Relaxed structures: BeCd2Te3

Biaxial strain was applied to BeCd2Te3 in the (0001) plane. Positive strain is tensile. Indices refer to the conventional cell of the ordered crystal (P3m1). The atoms and the rest of the lattice relaxed, so that the only stress is the imposed one.

BeCd2Te3 (P3m1), relaxed in PBEsol+D3(BJ) (GPAW):
{"group": "P3m1", "cell": {"a": 4.298, "c": 21.534}, "sites": [["Be", "1b", "1/3", "2/3", 0.1601], ["Be", "1c", "2/3", "1/3", 0.8392], ["Cd", "1a", 0, 0, 0.0028], ["Cd", "1a", 0, 0, 0.5024], ["Cd", "1b", "1/3", "2/3", 0.6819], ["Cd", "1c", "2/3", "1/3", 0.3234], ["Te", "1a", 0, 0, 0.1302], ["Te", "1a", 0, 0, 0.6291], ["Te", "1b", "1/3", "2/3", 0.2712], ["Te", "1b", "1/3", "2/3", 0.8094], ["Te", "1c", "2/3", "1/3", 0.45], ["Te", "1c", "2/3", "1/3", 0.9503]]}

BeCd2Te3 (P3m1), relaxed in mBEEF (VASP):
{"group": "P3m1", "cell": {"a": 4.409, "c": 21.982}, "sites": [["Be", "1b", "1/3", "2/3", 0.1616], ["Be", "1c", "2/3", "1/3", 0.8406], ["Cd", "1a", 0, 0, 0.0019], ["Cd", "1a", 0, 0, 0.5019], ["Cd", "1b", "1/3", "2/3", 0.681], ["Cd", "1c", "2/3", "1/3", 0.3229], ["Te", "1a", 0, 0, 0.1298], ["Te", "1a", 0, 0, 0.6292], ["Te", "1b", "1/3", "2/3", 0.2715], ["Te", "1b", "1/3", "2/3", 0.809], ["Te", "1c", "2/3", "1/3", 0.4502], ["Te", "1c", "2/3", "1/3", 0.9504]]}

BeCd2Te3 (P3m1), -2.4% biaxial strain in the (0001) plane, relaxed in r2SCAN (our DFT code):
{"group": "P3m1", "cell": {"a": 4.307, "c": 22.366}, "sites": [["Be", "1b", "1/3", "2/3", 0.1613], ["Be", "1c", "2/3", "1/3", 0.8407], ["Cd", "1a", 0, 0, 0.0038], ["Cd", "1a", 0, 0, 0.5035], ["Cd", "1b", "1/3", "2/3", 0.6831], ["Cd", "1c", "2/3", "1/3", 0.3242], ["Te", "1a", 0, 0, 0.1291], ["Te", "1a", 0, 0, 0.6281], ["Te", "1b", "1/3", "2/3", 0.2698], ["Te", "1b", "1/3", "2/3", 0.8085], ["Te", "1c", "2/3", "1/3", 0.4487], ["Te", "1c", "2/3", "1/3", 0.9492]]}

BeCd2Te3 (P3m1), -2.4% biaxial strain in the (0001) plane, relaxed in PBEsol (our DFT code):
{"group": "P3m1", "cell": {"a": 4.262, "c": 22.148}, "sites": [["Be", "1b", "1/3", "2/3", 0.1607], ["Be", "1c", "2/3", "1/3", 0.8403], ["Cd", "1a", 0, 0, 0.004], ["Cd", "1a", 0, 0, 0.5037], ["Cd", "1b", "1/3", "2/3", 0.6835], ["Cd", "1c", "2/3", "1/3", 0.3242], ["Te", "1a", 0, 0, 0.1293], ["Te", "1a", 0, 0, 0.6282], ["Te", "1b", "1/3", "2/3", 0.2695], ["Te", "1b", "1/3", "2/3", 0.8089], ["Te", "1c", "2/3", "1/3", 0.4487], ["Te", "1c", "2/3", "1/3", 0.949]]}

BeCd2Te3 (P3m1), -2.4% biaxial strain in the (0001) plane, relaxed in PBEsol+D3(BJ) (GPAW):
{"group": "P3m1", "cell": {"a": 4.194, "c": 21.914}, "sites": [["Be", "1b", "1/3", "2/3", 0.1602], ["Be", "1c", "2/3", "1/3", 0.8398], ["Cd", "1a", 0, 0, 0.0046], ["Cd", "1a", 0, 0, 0.5042], ["Cd", "1b", "1/3", "2/3", 0.6841], ["Cd", "1c", "2/3", "1/3", 0.3247], ["Te", "1a", 0, 0, 0.1292], ["Te", "1a", 0, 0, 0.628], ["Te", "1b", "1/3", "2/3", 0.2691], ["Te", "1b", "1/3", "2/3", 0.8089], ["Te", "1c", "2/3", "1/3", 0.4484], ["Te", "1c", "2/3", "1/3", 0.9487]]}

BeCd2Te3 (P3m1), -2.4% biaxial strain in the (0001) plane, relaxed in mBEEF (VASP):
{"group": "P3m1", "cell": {"a": 4.303, "c": 22.29}, "sites": [["Be", "1b", "1/3", "2/3", 0.1614], ["Be", "1c", "2/3", "1/3", 0.8408], ["Cd", "1a", 0, 0, 0.0034], ["Cd", "1a", 0, 0, 0.5034], ["Cd", "1b", "1/3", "2/3", 0.6829], ["Cd", "1c", "2/3", "1/3", 0.324], ["Te", "1a", 0, 0, 0.1292], ["Te", "1a", 0, 0, 0.6283], ["Te", "1b", "1/3", "2/3", 0.2698], ["Te", "1b", "1/3", "2/3", 0.8087], ["Te", "1c", "2/3", "1/3", 0.4489], ["Te", "1c", "2/3", "1/3", 0.9492]]}

BeCd2Te3 (P3m1), -1.2% biaxial strain in the (0001) plane, relaxed in r2SCAN (our DFT code):
{"group": "P3m1", "cell": {"a": 4.36, "c": 22.19}, "sites": [["Be", "1b", "1/3", "2/3", 0.1614], ["Be", "1c", "2/3", "1/3", 0.8406], ["Cd", "1a", 0, 0, 0.003], ["Cd", "1a", 0, 0, 0.5027], ["Cd", "1b", "1/3", "2/3", 0.6821], ["Cd", "1c", "2/3", "1/3", 0.3236], ["Te", "1a", 0, 0, 0.1295], ["Te", "1a", 0, 0, 0.6285], ["Te", "1b", "1/3", "2/3", 0.2707], ["Te", "1b", "1/3", "2/3", 0.8087], ["Te", "1c", "2/3", "1/3", 0.4494], ["Te", "1c", "2/3", "1/3", 0.9499]]}

BeCd2Te3 (P3m1), -1.2% biaxial strain in the (0001) plane, relaxed in PBEsol (our DFT code):
{"group": "P3m1", "cell": {"a": 4.315, "c": 21.964}, "sites": [["Be", "1b", "1/3", "2/3", 0.1607], ["Be", "1c", "2/3", "1/3", 0.8401], ["Cd", "1a", 0, 0, 0.0031], ["Cd", "1a", 0, 0, 0.5028], ["Cd", "1b", "1/3", "2/3", 0.6824], ["Cd", "1c", "2/3", "1/3", 0.3236], ["Te", "1a", 0, 0, 0.1297], ["Te", "1a", 0, 0, 0.6287], ["Te", "1b", "1/3", "2/3", 0.2704], ["Te", "1b", "1/3", "2/3", 0.8091], ["Te", "1c", "2/3", "1/3", 0.4494], ["Te", "1c", "2/3", "1/3", 0.9498]]}

BeCd2Te3 (P3m1), -1.2% biaxial strain in the (0001) plane, relaxed in PBEsol+D3(BJ) (GPAW):
{"group": "P3m1", "cell": {"a": 4.246, "c": 21.723}, "sites": [["Be", "1b", "1/3", "2/3", 0.1601], ["Be", "1c", "2/3", "1/3", 0.8395], ["Cd", "1a", 0, 0, 0.0037], ["Cd", "1a", 0, 0, 0.5033], ["Cd", "1b", "1/3", "2/3", 0.683], ["Cd", "1c", "2/3", "1/3", 0.3241], ["Te", "1a", 0, 0, 0.1297], ["Te", "1a", 0, 0, 0.6285], ["Te", "1b", "1/3", "2/3", 0.2701], ["Te", "1b", "1/3", "2/3", 0.8091], ["Te", "1c", "2/3", "1/3", 0.4492], ["Te", "1c", "2/3", "1/3", 0.9495]]}

BeCd2Te3 (P3m1), -1.2% biaxial strain in the (0001) plane, relaxed in mBEEF (VASP):
{"group": "P3m1", "cell": {"a": 4.356, "c": 22.123}, "sites": [["Be", "1b", "1/3", "2/3", 0.1615], ["Be", "1c", "2/3", "1/3", 0.8407], ["Cd", "1a", 0, 0, 0.0026], ["Cd", "1a", 0, 0, 0.5026], ["Cd", "1b", "1/3", "2/3", 0.6819], ["Cd", "1c", "2/3", "1/3", 0.3234], ["Te", "1a", 0, 0, 0.1296], ["Te", "1a", 0, 0, 0.6287], ["Te", "1b", "1/3", "2/3", 0.2707], ["Te", "1b", "1/3", "2/3", 0.8089], ["Te", "1c", "2/3", "1/3", 0.4495], ["Te", "1c", "2/3", "1/3", 0.9499]]}

BeCd2Te3 (P3m1), +1.2% biaxial strain in the (0001) plane, relaxed in r2SCAN (our DFT code):
{"group": "P3m1", "cell": {"a": 4.466, "c": 21.842}, "sites": [["Be", "1b", "1/3", "2/3", 0.1617], ["Be", "1c", "2/3", "1/3", 0.8403], ["Cd", "1a", 0, 0, 0.0013], ["Cd", "1a", 0, 0, 0.501], ["Cd", "1b", "1/3", "2/3", 0.6799], ["Cd", "1c", "2/3", "1/3", 0.3224], ["Te", "1a", 0, 0, 0.1303], ["Te", "1a", 0, 0, 0.6294], ["Te", "1b", "1/3", "2/3", 0.2726], ["Te", "1b", "1/3", "2/3", 0.809], ["Te", "1c", "2/3", "1/3", 0.4508], ["Te", "1c", "2/3", "1/3", 0.9513]]}

BeCd2Te3 (P3m1), +1.2% biaxial strain in the (0001) plane, relaxed in PBEsol (our DFT code):
{"group": "P3m1", "cell": {"a": 4.419, "c": 21.603}, "sites": [["Be", "1b", "1/3", "2/3", 0.1609], ["Be", "1c", "2/3", "1/3", 0.8397], ["Cd", "1a", 0, 0, 0.0014], ["Cd", "1a", 0, 0, 0.5011], ["Cd", "1b", "1/3", "2/3", 0.6802], ["Cd", "1c", "2/3", "1/3", 0.3224], ["Te", "1a", 0, 0, 0.1306], ["Te", "1a", 0, 0, 0.6297], ["Te", "1b", "1/3", "2/3", 0.2724], ["Te", "1b", "1/3", "2/3", 0.8095], ["Te", "1c", "2/3", "1/3", 0.4508], ["Te", "1c", "2/3", "1/3", 0.9512]]}

BeCd2Te3 (P3m1), +1.2% biaxial strain in the (0001) plane, relaxed in PBEsol+D3(BJ) (GPAW):
{"group": "P3m1", "cell": {"a": 4.349, "c": 21.346}, "sites": [["Be", "1b", "1/3", "2/3", 0.1601], ["Be", "1c", "2/3", "1/3", 0.839], ["Cd", "1a", 0, 0, 0.002], ["Cd", "1a", 0, 0, 0.5015], ["Cd", "1b", "1/3", "2/3", 0.6807], ["Cd", "1c", "2/3", "1/3", 0.3227], ["Te", "1a", 0, 0, 0.1308], ["Te", "1a", 0, 0, 0.6296], ["Te", "1b", "1/3", "2/3", 0.2722], ["Te", "1b", "1/3", "2/3", 0.8097], ["Te", "1c", "2/3", "1/3", 0.4507], ["Te", "1c", "2/3", "1/3", 0.9511]]}

BeCd2Te3 (P3m1), +1.2% biaxial strain in the (0001) plane, relaxed in mBEEF (VASP):
{"group": "P3m1", "cell": {"a": 4.461, "c": 21.835}, "sites": [["Be", "1b", "1/3", "2/3", 0.1621], ["Be", "1c", "2/3", "1/3", 0.8405], ["Cd", "1a", 0, 0, 0.0013], ["Cd", "1a", 0, 0, 0.5009], ["Cd", "1b", "1/3", "2/3", 0.6795], ["Cd", "1c", "2/3", "1/3", 0.3226], ["Te", "1a", 0, 0, 0.1304], ["Te", "1a", 0, 0, 0.6293], ["Te", "1b", "1/3", "2/3", 0.2726], ["Te", "1b", "1/3", "2/3", 0.8088], ["Te", "1c", "2/3", "1/3", 0.4509], ["Te", "1c", "2/3", "1/3", 0.951]]}

BeCd2Te3 (P3m1), +2.4% biaxial strain in the (0001) plane, relaxed in r2SCAN (our DFT code):
{"group": "P3m1", "cell": {"a": 4.519, "c": 21.671}, "sites": [["Be", "1b", "1/3", "2/3", 0.1619], ["Be", "1c", "2/3", "1/3", 0.8402], ["Cd", "1a", 0, 0, 0.0005], ["Cd", "1a", 0, 0, 0.5002], ["Cd", "1b", "1/3", "2/3", 0.6788], ["Cd", "1c", "2/3", "1/3", 0.3219], ["Te", "1a", 0, 0, 0.1307], ["Te", "1a", 0, 0, 0.6298], ["Te", "1b", "1/3", "2/3", 0.2736], ["Te", "1b", "1/3", "2/3", 0.8091], ["Te", "1c", "2/3", "1/3", 0.4515], ["Te", "1c", "2/3", "1/3", 0.9519]]}

BeCd2Te3 (P3m1), +2.4% biaxial strain in the (0001) plane, relaxed in PBEsol (our DFT code):
{"group": "P3m1", "cell": {"a": 4.472, "c": 21.427}, "sites": [["Be", "1b", "1/3", "2/3", 0.161], ["Be", "1c", "2/3", "1/3", 0.8396], ["Cd", "1a", 0, 0, 0.0006], ["Cd", "1a", 0, 0, 0.5002], ["Cd", "1b", "1/3", "2/3", 0.6791], ["Cd", "1c", "2/3", "1/3", 0.3218], ["Te", "1a", 0, 0, 0.1311], ["Te", "1a", 0, 0, 0.6301], ["Te", "1b", "1/3", "2/3", 0.2733], ["Te", "1b", "1/3", "2/3", 0.8097], ["Te", "1c", "2/3", "1/3", 0.4516], ["Te", "1c", "2/3", "1/3", 0.9519]]}

BeCd2Te3 (P3m1), +2.4% biaxial strain in the (0001) plane, relaxed in PBEsol+D3(BJ) (GPAW):
{"group": "P3m1", "cell": {"a": 4.401, "c": 21.161}, "sites": [["Be", "1b", "1/3", "2/3", 0.1601], ["Be", "1c", "2/3", "1/3", 0.8387], ["Cd", "1a", 0, 0, 0.0011], ["Cd", "1a", 0, 0, 0.5005], ["Cd", "1b", "1/3", "2/3", 0.6796], ["Cd", "1c", "2/3", "1/3", 0.3221], ["Te", "1a", 0, 0, 0.1313], ["Te", "1a", 0, 0, 0.6301], ["Te", "1b", "1/3", "2/3", 0.2732], ["Te", "1b", "1/3", "2/3", 0.8099], ["Te", "1c", "2/3", "1/3", 0.4515], ["Te", "1c", "2/3", "1/3", 0.9518]]}

BeCd2Te3 (P3m1), +2.4% biaxial strain in the (0001) plane, relaxed in mBEEF (VASP):
{"group": "P3m1", "cell": {"a": 4.514, "c": 21.666}, "sites": [["Be", "1b", "1/3", "2/3", 0.162], ["Be", "1c", "2/3", "1/3", 0.8405], ["Cd", "1a", 0, 0, 0.0003], ["Cd", "1a", 0, 0, 0.5004], ["Cd", "1b", "1/3", "2/3", 0.679], ["Cd", "1c", "2/3", "1/3", 0.3218], ["Te", "1a", 0, 0, 0.1306], ["Te", "1a", 0, 0, 0.63], ["Te", "1b", "1/3", "2/3", 0.2732], ["Te", "1b", "1/3", "2/3", 0.8092], ["Te", "1c", "2/3", "1/3", 0.4515], ["Te", "1c", "2/3", "1/3", 0.9516]]}

BeCd2Te3 (P3m1), +2.4% biaxial strain in the (0001) plane, other dimensions held, relaxed in r2SCAN (our DFT code):
{"group": "P3m1", "cell": {"a": 4.519, "c": 22.016}, "sites": [["Be", "1b", "1/3", "2/3", 0.1623], ["Be", "1c", "2/3", "1/3", 0.8407], ["Cd", "1a", 0, 0, 0.0009], ["Cd", "1a", 0, 0, 0.5006], ["Cd", "1b", "1/3", "2/3", 0.6793], ["Cd", "1c", "2/3", "1/3", 0.3223], ["Te", "1a", 0, 0, 0.1302], ["Te", "1a", 0, 0, 0.6294], ["Te", "1b", "1/3", "2/3", 0.2731], ["Te", "1b", "1/3", "2/3", 0.8086], ["Te", "1c", "2/3", "1/3", 0.451], ["Te", "1c", "2/3", "1/3", 0.9515]]}

BeCd2Te3 (P3m1), +2.4% biaxial strain in the (0001) plane, other dimensions held, relaxed in PBEsol (our DFT code):
{"group": "P3m1", "cell": {"a": 4.472, "c": 21.782}, "sites": [["Be", "1b", "1/3", "2/3", 0.1616], ["Be", "1c", "2/3", "1/3", 0.8401], ["Cd", "1a", 0, 0, 0.0011], ["Cd", "1a", 0, 0, 0.5007], ["Cd", "1b", "1/3", "2/3", 0.6796], ["Cd", "1c", "2/3", "1/3", 0.3223], ["Te", "1a", 0, 0, 0.1305], ["Te", "1a", 0, 0, 0.6296], ["Te", "1b", "1/3", "2/3", 0.2729], ["Te", "1b", "1/3", "2/3", 0.8091], ["Te", "1c", "2/3", "1/3", 0.4511], ["Te", "1c", "2/3", "1/3", 0.9515]]}

BeCd2Te3 (P3m1), +2.4% biaxial strain in the (0001) plane, other dimensions held, relaxed in PBEsol+D3(BJ) (GPAW):
{"group": "P3m1", "cell": {"a": 4.401, "c": 21.534}, "sites": [["Be", "1b", "1/3", "2/3", 0.1609], ["Be", "1c", "2/3", "1/3", 0.8394], ["Cd", "1a", 0, 0, 0.0016], ["Cd", "1a", 0, 0, 0.5011], ["Cd", "1b", "1/3", "2/3", 0.68], ["Cd", "1c", "2/3", "1/3", 0.3227], ["Te", "1a", 0, 0, 0.1306], ["Te", "1a", 0, 0, 0.6295], ["Te", "1b", "1/3", "2/3", 0.2728], ["Te", "1b", "1/3", "2/3", 0.8092], ["Te", "1c", "2/3", "1/3", 0.451], ["Te", "1c", "2/3", "1/3", 0.9514]]}

BeCd2Te3 (P3m1), +2.4% biaxial strain in the (0001) plane, other dimensions held, relaxed in mBEEF (VASP):
{"group": "P3m1", "cell": {"a": 4.514, "c": 21.983}, "sites": [["Be", "1b", "1/3", "2/3", 0.1628], ["Be", "1c", "2/3", "1/3", 0.8409], ["Cd", "1a", 0, 0, 0.0008], ["Cd", "1a", 0, 0, 0.5005], ["Cd", "1b", "1/3", "2/3", 0.6789], ["Cd", "1c", "2/3", "1/3", 0.3223], ["Te", "1a", 0, 0, 0.1304], ["Te", "1a", 0, 0, 0.6293], ["Te", "1b", "1/3", "2/3", 0.2731], ["Te", "1b", "1/3", "2/3", 0.8086], ["Te", "1c", "2/3", "1/3", 0.4511], ["Te", "1c", "2/3", "1/3", 0.9513]]}
